Relaxed structures: Ag2In2SiSe6

One point defect at a time was put into Ag2In2SiSe6: Se vacancy (site 3 of 6); Se vacancy (site 4 of 6). The perfect cell has 44 atoms. Its lattice was held, and the atoms relaxed.

Ag2In2SiSe6 (Cc), relaxed in HSE06:
{"group": "Cc", "cell": {"a": 12.853, "b": 7.595, "c": 12.783, "beta": 109.11}, "sites": [["Ag", "4a", 0.1994, 0.2993, 0.659], ["Ag", "4a", 0.4997, 0.4085, 0.5028], ["In", "4a", 0.0146, 0.4072, 0.3073], ["In", "4a", 0.3393, 0.0595, 0.0066], ["Se", "4a", 0.0083, 0.262, 0.4907], ["Se", "4a", 0.2, 0.0122, 0.8059], ["Se", "4a", 0.2003, 0.2553, 0.064], ["Se", "4a", 0.2203, 0.4719, 0.3264], ["Se", "4a", 0.391, 0.2312, 0.6209], ["Se", "4a", 0.4559, 0.242, 0.3002], ["Si", "4a", 0.2701, 0.2279, 0.2502]]}

Ag2In2SiSe6 (Cc), relaxed in PBEsol:
{"group": "Cc", "cell": {"a": 12.643, "b": 7.42, "c": 12.553, "beta": 109.72}, "sites": [["Ag", "4a", 0.2023, 0.2932, 0.667], ["Ag", "4a", 0.4964, 0.4035, 0.4965], ["In", "4a", 0.0187, 0.3996, 0.309], ["In", "4a", 0.337, 0.0629, 0.0077], ["Se", "4a", 0.0121, 0.2553, 0.4971], ["Se", "4a", 0.1926, 0.0092, 0.8021], ["Se", "4a", 0.1931, 0.2691, 0.0586], ["Se", "4a", 0.2287, 0.479, 0.3362], ["Se", "4a", 0.3883, 0.2416, 0.6187], ["Se", "4a", 0.4594, 0.2444, 0.293], ["Si", "4a", 0.2703, 0.2334, 0.2484]]}

A neutral Se vacancy (site 3 of 6) in Ag2In2SiSe6 (Cc), 44-atom cell, relaxed in HSE06 (doubtful: the result may have an error that comes from the set-up or the analysis):
43
Lattice="0 -7.5947 0 -2.2048 3.7974 -12.0853 12.8533 0 0.0398" pbc="T T T"
Se -2.197 1.861 -12.067
In 2.109 -3.378 -12.029
Ag -2.123 -3.078 -12.008
In 8.272 0.644 -11.611
Se 0.172 -1.825 -11.255
Se 8.865 -1.732 -10.559
Se 2.188 2.015 -10.647
Ag 6.251 -2.203 -10.312
Ag -0.427 1.558 -10.087
Si 6.932 1.463 -9.398
Si 0.311 -2.091 -9.007
Se 5.822 -4.232 -8.689
In 3.228 -4.606 -8.454
Se 5.588 -0.176 -8.538
Se 2.496 -2.052 -8.417
Se -0.91 -3.859 -8.321
In 9.685 -0.783 -8.279
Se 8.889 1.736 -8.258
Se -0.619 -0.228 -8.072
Se 2.294 -5.621 -6.209
Se 8.742 -1.799 -6.056
In 6.506 -0.439 -6.08
Ag 2.135 -0.722 -5.972
Ag 8.484 -4.434 -5.945
In 0.059 -4.232 -5.896
Se 4.495 -1.934 -5.306
Se 10.812 -5.585 -5.066
Se 6.592 -5.853 -4.628
Se 0.218 -2.013 -4.512
Ag 3.982 -5.337 -4.151
Ag 10.458 -1.474 -3.979
Si 4.535 -1.704 -3.054
Si 10.909 -5.408 -2.801
Se 3.367 0.104 -2.378
In 7.396 0.711 -2.377
Se 0.253 -5.566 -2.326
Se 6.674 -1.834 -2.313
Se 3.501 -3.552 -2.179
In 0.892 -3.014 -2.182
Se 9.768 -3.589 -2.069
Se 9.943 0.276 -1.986
Ag 5.686 -3.371 -0.222
Se 6.556 -5.822 -0.14

A neutral Se vacancy (site 3 of 6) in Ag2In2SiSe6 (Cc), 44-atom cell, relaxed in PBEsol (doubtful: the result may have an error that comes from the set-up or the analysis):
43
Lattice="0 -7.4195 0 -2.1091 3.7098 -11.8133 12.6428 0 -0.0244" pbc="T T T"
In 2.105 -3.253 -11.758
Se -2.084 1.865 -11.744
In 8.141 0.666 -11.454
Se 0.166 -1.65 -11.061
Se 8.754 -1.737 -10.449
Se 2.172 1.923 -10.427
Ag 6.212 -2.091 -10.042
Ag -0.371 1.552 -9.794
Si 6.831 1.487 -9.256
Si 0.343 -1.988 -8.818
Se 5.824 -4.042 -8.395
Se 5.413 -0.117 -8.422
Se 2.549 -1.965 -8.301
In 3.251 -4.53 -8.248
Se -0.95 -3.738 -8.185
In 9.598 -0.817 -8.157
Se 8.83 1.721 -8.174
Se -0.532 -0.149 -7.785
In 6.399 -0.434 -5.989
Se 2.292 1.863 -6.022
Ag 8.376 -4.371 -5.9
Se 8.639 -1.802 -5.92
Ag 2.145 -0.77 -5.887
In 0.042 -4.172 -5.763
Se 4.426 -2.007 -5.26
Se 10.602 -5.607 -5.084
Se 6.477 -5.643 -4.577
Se 0.202 -1.896 -4.463
Ag 3.931 -5.272 -4.008
Ag 10.295 -1.483 -3.884
Si 4.499 -1.717 -3.01
Si 10.765 -5.351 -2.826
Se 0.346 -5.465 -2.381
Se 3.252 0.065 -2.376
In 7.33 -6.678 -2.341
Se 6.658 -1.823 -2.304
Se 9.553 -3.537 -2.178
Se 3.498 -3.549 -2.065
In 0.923 -2.889 -2.142
Se 9.85 0.192 -1.883
Ag 5.666 -3.221 -0.247
Se 6.482 -5.632 -0.097
Ag 0.101 -6.676 -0.008

A neutral Se vacancy (site 3 of 6) in Ag2In2SiSe6 (Cc), 44-atom cell, relaxed in r2SCAN (doubtful: the result may have an error that comes from the set-up or the analysis):
43
Lattice="0 -7.5343 0 -2.176 3.7672 -12.0352 12.8152 0 0.0159" pbc="T T T"
In 2.108 -3.334 -11.983
Ag -2.074 -3.053 -11.974
Se 10.64 1.851 -11.997
In 8.221 0.657 -11.602
Se 0.178 -1.752 -11.218
Se 8.864 -1.731 -10.56
Se 2.193 1.985 -10.602
Ag 6.266 -2.152 -10.299
Ag -0.421 1.554 -10.051
Si 6.908 1.495 -9.373
Si 0.327 -2.037 -8.969
Se 5.833 -4.137 -8.625
Se 5.546 -0.145 -8.534
In 3.244 -4.565 -8.41
Se 2.518 -2.004 -8.4
Se -0.913 -3.807 -8.309
In 9.684 -0.778 -8.274
Se 8.889 1.753 -8.271
Se -0.59 -0.184 -8
Se 2.3 -5.592 -6.171
In 6.477 -0.436 -6.076
Se 8.729 -1.788 -6.045
Ag 8.476 -4.402 -5.945
In 0.048 -4.212 -5.875
Ag 2.152 -0.732 -5.942
Se 4.491 -1.976 -5.296
Se 10.772 -5.606 -5.088
Se 6.574 -5.777 -4.627
Se 0.215 -1.972 -4.506
Ag 3.971 -5.317 -4.124
Ag 10.423 -1.498 -3.973
Si 4.535 -1.727 -3.041
Si 10.891 -5.412 -2.821
Se 0.283 -5.55 -2.352
Se 3.341 0.078 -2.388
In 7.399 0.71 -2.384
Se 6.682 -1.844 -2.311
In 0.906 -2.986 -2.179
Se 3.508 -3.564 -2.136
Se 9.72 -3.596 -2.122
Se 9.938 0.226 -1.957
Ag 5.723 -3.319 -0.191
Se 6.549 -5.767 -0.14

A neutral Se vacancy (site 4 of 6) in Ag2In2SiSe6 (Cc), 44-atom cell, relaxed in HSE06 (doubtful: the result may have an error that comes from the set-up or the analysis):
43
Lattice="0 -7.5947 0 -2.2048 3.7974 -12.0853 12.8533 0 0.0398" pbc="T T T"
In 2.146 -3.414 -11.964
Ag -2.144 -2.974 -11.984
In 8.511 0.63 -11.908
Se 0.195 -1.838 -11.262
Ag 6.66 -2.952 -11.191
Se 6.325 1.968 -11.182
Se 8.818 -1.589 -10.571
Se 2.335 2.007 -10.573
Ag -0.29 1.565 -10.077
Si 0.245 -2.138 -9.018
Si 6.153 1.734 -8.89
In 3.606 -4.667 -8.391
Se -0.979 -3.914 -8.359
Se 2.438 -2.129 -8.393
Se 5.565 -0.386 -8.422
Se 8.381 2.025 -8.295
In 9.429 -0.496 -8.245
Se -0.76 -0.243 -8.131
Se 2.376 -5.631 -6.205
Ag 2.122 -0.685 -6.056
In 0.132 -4.269 -6.002
Se 8.684 -1.7 -6.047
Ag 8.57 -4.379 -5.877
In 6.38 -0.451 -5.948
Se 4.398 -1.986 -5.252
Se 10.87 -5.652 -5.19
Se 6.555 -5.802 -4.617
Se 0.243 -2.051 -4.592
Ag 10.509 -1.498 -4.055
Ag 3.926 -5.376 -4.043
Si 4.509 -1.769 -3.007
Si 10.942 -5.44 -2.936
Se 0.257 -5.573 -2.356
Se 6.697 -1.851 -2.429
In 7.337 0.709 -2.401
Se 9.805 -3.607 -2.26
In 0.984 -3.027 -2.282
Se 3.368 0.045 -2.307
Se 3.54 -3.602 -2.057
Se 9.926 0.292 -2.071
Se 6.571 -5.813 -0.151
Se 0.14 -1.881 -0.066
Ag 6.233 -3.169 -0.042

A neutral Se vacancy (site 4 of 6) in Ag2In2SiSe6 (Cc), 44-atom cell, relaxed in PBEsol (doubtful: the result may have an error that comes from the set-up or the analysis):
43
Lattice="0 -7.4195 0 -2.1091 3.7098 -11.8133 12.6428 0 -0.0244" pbc="T T T"
Ag -2.041 -2.854 -11.791
Se -1.944 1.938 -11.808
In 2.123 -3.315 -11.699
In 8.414 0.635 -11.668
Se 0.201 -1.663 -11.07
Se 6.195 1.964 -11.023
Ag 6.566 -2.847 -10.94
Se 8.754 -1.627 -10.397
Se 2.302 1.905 -10.341
Ag -0.255 1.548 -9.798
Si 0.288 -2.045 -8.834
Si 6.098 1.686 -8.73
Se 5.625 -0.491 -8.361
Se 2.521 -2.015 -8.325
In 3.61 -4.554 -8.183
Se -0.993 -3.804 -8.216
Se 8.341 2.05 -8.222
In 9.337 -0.481 -8.073
Se -0.647 -0.176 -7.834
Ag 2.097 -0.702 -6.013
Se 2.377 1.883 -6.012
Se 8.623 -1.704 -5.86
Ag 8.435 -4.302 -5.806
In 0.11 -4.195 -5.848
In 6.296 -0.495 -5.835
Se 10.644 -5.63 -5.185
Se 4.286 -2.042 -5.235
Se 6.433 -5.602 -4.594
Se 0.244 -1.92 -4.523
Ag 3.886 -5.312 -3.883
Ag 10.379 -1.498 -3.904
Si 4.458 -1.779 -2.992
Si 10.789 -5.354 -2.936
Se 6.67 -1.825 -2.488
In 7.265 -6.671 -2.378
Se 0.348 -5.458 -2.401
Se 9.592 -3.541 -2.293
Se 3.23 0 -2.313
In 1.032 -2.891 -2.218
Se 3.561 -3.586 -1.926
Se 9.827 0.236 -1.949
Se 6.454 -5.608 -0.136
Ag 6.075 -3.03 -0.143

A neutral Se vacancy (site 4 of 6) in Ag2In2SiSe6 (Cc), 44-atom cell, relaxed in r2SCAN (doubtful: the result may have an error that comes from the set-up or the analysis):
43
Lattice="0 -7.5343 0 -2.176 3.7672 -12.0352 12.8152 0 0.0159" pbc="T T T"
In 2.133 -3.383 -11.922
Ag -2.126 -2.954 -11.942
In 8.493 0.619 -11.881
Se 0.192 -1.775 -11.235
Se 6.302 1.968 -11.176
Ag 6.642 -2.898 -11.108
Se 8.825 -1.599 -10.531
Se 2.329 1.974 -10.526
Ag -0.285 1.57 -10.044
Si 0.258 -2.088 -8.99
Si 6.172 1.741 -8.88
In 3.639 -4.601 -8.365
Se 2.458 -2.072 -8.395
Se 5.573 -0.38 -8.422
Se -0.991 -3.857 -8.345
Se 8.399 2.062 -8.296
In 9.443 -0.465 -8.214
Se -0.712 -0.197 -8.059
Se 2.385 -5.591 -6.188
In 0.125 -4.242 -5.985
Se 8.682 -1.69 -6.022
Ag 2.125 -0.683 -6.045
In 6.364 -0.454 -5.931
Ag 8.554 -4.345 -5.841
Se 4.385 -2.017 -5.261
Se 10.833 -5.656 -5.206
Se 6.537 -5.726 -4.608
Se 0.25 -2.008 -4.579
Ag 3.905 -5.359 -4.031
Ag 10.487 -1.512 -4.045
Si 10.925 -5.436 -2.951
Si 4.509 -1.788 -3.014
Se 6.702 -1.855 -2.451
Se 0.286 -5.557 -2.372
In 7.342 0.712 -2.393
Se 9.764 -3.61 -2.29
In 1.006 -3.001 -2.273
Se 3.338 0.018 -2.327
Se 3.559 -3.611 -2.026
Se 9.925 0.249 -2.041
Se 6.547 -5.756 -0.14
Ag 6.18 -3.14 -0.063
Se 0.143 -1.86 -0.053
